Magnetic moments of Li2Ni3O3F2 (I4/mmm)

The starting structure is Materials Project mp-753499.

Method
VASP relaxed the atoms and the lattice in PBE+U, with PBE PAW potentials (Li_sv, O, F, Ni_pv), a 520 eV cutoff, Gaussian smearing of 0.05 eV, U = 6.2 eV on Ni d and 8×4×8 k-points along the computed cell's own vectors. r2SCAN was run once at that geometry, with no U, from the same starting spins. The spins are collinear and spin–orbit coupling is left out, so no moment has an orbital part. An atom's moment is the part within a sphere round it, so the atoms' moments needn't add up to the cell's. In a test, such moments on V to Ni lay typically 0.2 to 0.4 μB from measured ordered moments. In a test, a search of spin orders like the one below ended with antiparallel spins for three in four known antiferromagnets, and with parallel ones for seven in eight ferromagnets.

Computing times, on virtual CPUs of a shared Intel Xeon server
Method | k-points | Work | Runs | Total CPU time
PBE+U (VASP) | 8×4×8 | 1 cell of 20 atoms, relaxed | 8 | 8.3 h
r2SCAN (VASP) | 8×4×8 | 1 cell of 20 atoms, fixed geometry | 1 | 3.5 h
A total includes any relaxation, mostly from another method's geometry, and further runs for band edges, spin states, other properties or references, whose cells and meshes can differ.

The PBE+U formation energy is against the pure elements, each relaxed by the same method but with no U on Ni. It includes the fitted corrections of Wang et al. (2021) that the Materials Project uses: −0.687 eV for each O, −0.462 eV for each F and −2.541 eV for each Ni. In a test on known compounds, such values lay typically 0.05 eV per atom from measured enthalpies, and over 0.18 in one case of ten. It doesn't show whether the crystal is stable against other compounds.

Structure
The crystal is tetragonal (I4/mmm). Its 20-atom cell in extended XYZ format, in Å:
20
Lattice="0 -2.9493 0 -5.8986 0 0 1.4747 -1.4747 -10.4247" pbc="T T T"
Li 0 -2.949 -6.256
Li -1.475 -1.475 -4.169
Li -2.949 -2.949 -6.256
Li -4.424 -1.475 -4.169
O -1.475 -1.475 -2.127
O 0 0 0
O 0 -2.949 -8.298
O -4.424 -1.475 -2.127
O -2.949 0 0
O -2.949 -2.949 -8.298
F -1.475 -1.475 -6.178
F 0 -2.949 -4.247
F -4.424 -1.475 -6.178
F -2.949 -2.949 -4.247
Ni 0 -2.949 -2.097
Ni -1.475 -1.475 0
Ni -1.475 -1.475 -8.328
Ni -2.949 -2.949 -2.097
Ni -4.424 -1.475 0
Ni -4.424 -1.475 -8.328

Spin moments in μB, in the same order of atoms:
PBE+U: 0.00 0.00 0.00 0.00 0.03 0.00 0.03 −0.03 0.00 −0.03 0.02 0.02 −0.02 −0.02 1.75 1.75 1.75 −1.75 −1.75 −1.75
r2SCAN: 0.00 0.00 0.00 0.00 0.05 0.00 0.05 −0.05 0.00 −0.05 0.02 0.02 −0.02 −0.02 1.61 1.61 1.61 −1.61 −1.61 −1.61

Results
Property | Method and value
Net spin moment of the 20-atom cell | PBE+U gives 0.00 μB, r2SCAN gives 0.00 μB
Formation energy | PBE+U gives −1.988 eV/atom
Volume | PBE+U gives 9.07 Å³ per atom

In PBE+U the state given has antiparallel spins that cancel, and a gap at the computed k-points. Its spins started with sizes of 3 μB on Ni. The cell was doubled to hold this order. The crystal was first relaxed from a start with parallel spins, and two other patterns of signs were then tried at that geometry. The lower lay 63 meV per atom of Ni below the first state, so it was relaxed in its turn and is the one given. The first had parallel spins, with a net moment of 12.00 μB for this cell. An order that wasn't tried may lie lower. The relaxation kept the symmetry of the atoms and their starting spins. Any distortions of under 0.02 Å were then averaged out.